Relaxed structures: LaGaSe2

In LaGaSe2, every Ga atom was replaced by Al or In. Each began in the structure of LaGaSe2, and the atoms and the lattice relaxed within its symmetry.

LaGaSe2 (Pmn21), relaxed in HSE06 (our DFT code):
{"group": "Pmn2_1", "cell": {"a": 4.326, "b": 7.809, "c": 5.894}, "sites": [["Ga", "2a", 0, 0.6928, 0.8825], ["La", "2a", 0, 0.2064, 0.0003], ["Se", "2a", 0, 0.0742, 0.5006], ["Se", "2a", 0, 0.5667, 0.2663]]}

LaGaSe2 (Pmn21), relaxed in AM05 (VASP):
{"group": "Pmn2_1", "cell": {"a": 4.287, "b": 7.689, "c": 5.836}, "sites": [["Ga", "2a", 0, 0.689, 0.8772], ["La", "2a", 0, 0.2047, 0.0015], ["Se", "2a", 0, 0.0758, 0.5022], ["Se", "2a", 0, 0.5647, 0.269]]}

LaGaSe2 (Pmn21), relaxed in LAK (VASP):
{"group": "Pmn2_1", "cell": {"a": 4.415, "b": 8.038, "c": 6.005}, "sites": [["Ga", "2a", 0, 0.7077, 0.8926], ["La", "2a", 0, 0.2117, 0.9977], ["Se", "2a", 0, 0.0712, 0.4968], ["Se", "2a", 0, 0.5742, 0.2627]]}

LaGaSe2 (Pmn21), relaxed in HISS (our DFT code):
{"group": "Pmn2_1", "cell": {"a": 4.32, "b": 7.825, "c": 5.889}, "sites": [["Ga", "2a", 0, 0.6961, 0.8858], ["La", "2a", 0, 0.2079, 0.0002], ["Se", "2a", 0, 0.0744, 0.5002], ["Se", "2a", 0, 0.5681, 0.2636]]}

LaAlSe2 (Pmn21), relaxed in HSE06 (our DFT code):
{"group": "Pmn2_1", "cell": {"a": 4.153, "b": 7.834, "c": 5.954}, "sites": [["Al", "2a", 0, 0.6931, 0.8882], ["La", "2a", 0, 0.2075, 0.0008], ["Se", "2a", 0, 0.0893, 0.5012], ["Se", "2a", 0, 0.56, 0.2596]]}

LaAlSe2 (Pmn21), relaxed in HISS (our DFT code):
{"group": "Pmn2_1", "cell": {"a": 4.15, "b": 7.863, "c": 5.957}, "sites": [["Al", "2a", 0, 0.6995, 0.8928], ["La", "2a", 0, 0.2105, 0.0004], ["Se", "2a", 0, 0.0883, 0.5001], ["Se", "2a", 0, 0.5619, 0.2564]]}

LaInSe2 (Pmn21), relaxed in HSE06 (our DFT code):
{"group": "Pmn2_1", "cell": {"a": 4.417, "b": 8.028, "c": 6.065}, "sites": [["In", "2a", 0, 0.6849, 0.8744], ["La", "2a", 0, 0.1973, 0.9922], ["Se", "2a", 0, 0.0673, 0.4994], ["Se", "2a", 0, 0.5731, 0.2838]]}

LaInSe2 (Pmn21), relaxed in AM05 (VASP):
{"group": "Pmn2_1", "cell": {"a": 4.415, "b": 7.868, "c": 5.991}, "sites": [["In", "2a", 0, 0.6862, 0.8709], ["La", "2a", 0, 0.1984, 0.9929], ["Se", "2a", 0, 0.0671, 0.5], ["Se", "2a", 0, 0.5707, 0.286]]}

LaInSe2 (Pmn21), relaxed in LAK (VASP):
{"group": "Pmn2_1", "cell": {"a": 4.436, "b": 8.468, "c": 6.221}, "sites": [["In", "2a", 0, 0.6702, 0.876], ["La", "2a", 0, 0.1831, 0.9864], ["Se", "2a", 0, 0.0657, 0.495], ["Se", "2a", 0, 0.5897, 0.2925]]}

LaInSe2 (Pmn21), relaxed in HISS (our DFT code):
{"group": "Pmn2_1", "cell": {"a": 4.404, "b": 8.03, "c": 6.06}, "sites": [["In", "2a", 0, 0.6862, 0.8766], ["La", "2a", 0, 0.1983, 0.9927], ["Se", "2a", 0, 0.0681, 0.4994], ["Se", "2a", 0, 0.5729, 0.2812]]}
